Relaxed structures: GaTeCl

Sheets with different numbers of (010) layers were taken from layered GaTeCl, stacked as in the bulk. Each sheet stands free in vacuum, and its atoms and in-plane lattice relaxed.

GaTeCl (Pnnm), relaxed in r2SCAN+D3(BJ):
{"group": "Pnnm", "cell": {"a": 5.853, "b": 14.462, "c": 4.092}, "sites": [["Cl", "4g", 0.2376, 0.9269, 0.5], ["Ga", "4g", 0.0182, 0.3125, 0], ["Te", "4g", 0.2434, 0.1553, 0]]}

GaTeCl (Pnnm), relaxed in PBE+D3(BJ):
{"group": "Pnnm", "cell": {"a": 5.831, "b": 14.325, "c": 4.104}, "sites": [["Cl", "4g", 0.2378, 0.9268, 0.5], ["Ga", "4g", 0.0081, 0.3121, 0], ["Te", "4g", 0.2317, 0.1516, 0]]}

GaTeCl (Pnnm), relaxed in r2SCAN+D3(BJ)-ATM:
{"group": "Pnnm", "cell": {"a": 5.864, "b": 14.535, "c": 4.096}, "sites": [["Cl", "4g", 0.2371, 0.9265, 0.5], ["Ga", "4g", 0.0202, 0.3124, 0], ["Te", "4g", 0.2456, 0.1559, 0]]}

A sheet of GaTeCl (Pnnm), 1 layer, relaxed in r2SCAN+D3(BJ):
6
Lattice="5.8313 0 0 0 4.1004 0 0 0 18.0653" pbc="T T F"
Cl 4.372 2.05 6.415
Te 1.386 0 7.678
Ga 3.003 2.05 8.105
Ga 0.087 0 9.96
Te 4.302 2.05 10.387
Cl 1.456 0 11.65

A sheet of GaTeCl (Pnnm), 1 layer, relaxed in r2SCAN+D3(BJ)-ATM:
6
Lattice="5.8373 0 0 0 4.1015 0 0 0 18.0653" pbc="T T F"
Cl 4.376 2.051 6.417
Te 1.388 0 7.678
Ga 3.006 2.051 8.106
Ga 0.087 0 9.96
Te 4.307 2.051 10.387
Cl 1.457 0 11.648

A sheet of GaTeCl (Pnnm), 2 layers, relaxed in r2SCAN+D3(BJ):
12
Lattice="5.8417 0 0 0 4.0965 0 0 0 25.2278" pbc="T T F"
Cl 4.4 2.048 6.383
Te 1.411 0 7.634
Ga 3.03 2.048 8.073
Ga 0.092 0 9.905
Te 4.328 2.048 10.36
Cl 1.524 0 11.557
Cl 4.317 0 13.671
Te 1.514 2.048 14.868
Ga 5.75 0 15.323
Ga 2.812 2.048 17.154
Te 4.431 0 17.594
Cl 1.441 2.048 18.845

A sheet of GaTeCl (Pnnm), 2 layers, relaxed in r2SCAN+D3(BJ)-ATM:
12
Lattice="5.852 0 0 0 4.0985 0 0 0 25.2278" pbc="T T F"
Cl 4.427 2.049 6.362
Te 1.437 0 7.616
Ga 3.057 2.049 8.052
Ga 0.114 0 9.886
Te 4.358 2.049 10.337
Cl 1.538 0 11.544
Cl 4.314 0 13.684
Te 1.494 2.049 14.891
Ga 5.738 0 15.342
Ga 2.795 2.049 17.175
Te 4.415 0 17.612
Cl 1.425 2.049 18.865

A sheet of GaTeCl (Pnnm), 3 layers, relaxed in r2SCAN+D3(BJ):
18
Lattice="5.8487 0 0 0 4.0952 0 0 0 32.3902" pbc="T T F"
Cl 4.4 2.048 6.378
Te 1.408 0 7.625
Ga 3.027 2.048 8.066
Ga 0.085 0 9.893
Te 4.328 2.048 10.351
Cl 1.52 0 11.543
Cl 4.313 0 13.641
Te 1.504 2.048 14.825
Ga 5.747 0 15.292
Ga 2.823 2.048 17.098
Te 4.428 0 17.565
Cl 1.389 2.048 18.75
Cl 4.445 2.048 20.848
Te 1.404 0 22.04
Ga 3.009 2.048 22.497
Ga 0.103 0 24.324
Te 4.332 2.048 24.766
Cl 1.476 0 26.012

A sheet of GaTeCl (Pnnm), 3 layers, relaxed in r2SCAN+D3(BJ)-ATM:
18
Lattice="5.8566 0 0 0 4.0974 0 0 0 32.3902" pbc="T T F"
Cl 4.421 2.049 6.311
Te 1.429 0 7.563
Ga 3.05 2.049 8
Ga 0.104 0 9.832
Te 4.353 2.049 10.284
Cl 1.527 0 11.49
Cl 4.297 0 13.626
Te 1.47 2.049 14.828
Ga 5.718 0 15.287
Ga 2.789 2.049 17.103
Te 4.399 0 17.562
Cl 1.368 2.049 18.764
Cl 4.456 2.049 20.9
Te 1.424 0 22.106
Ga 3.033 2.049 22.558
Ga 0.122 0 24.39
Te 4.358 2.049 24.827
Cl 1.492 0 26.079
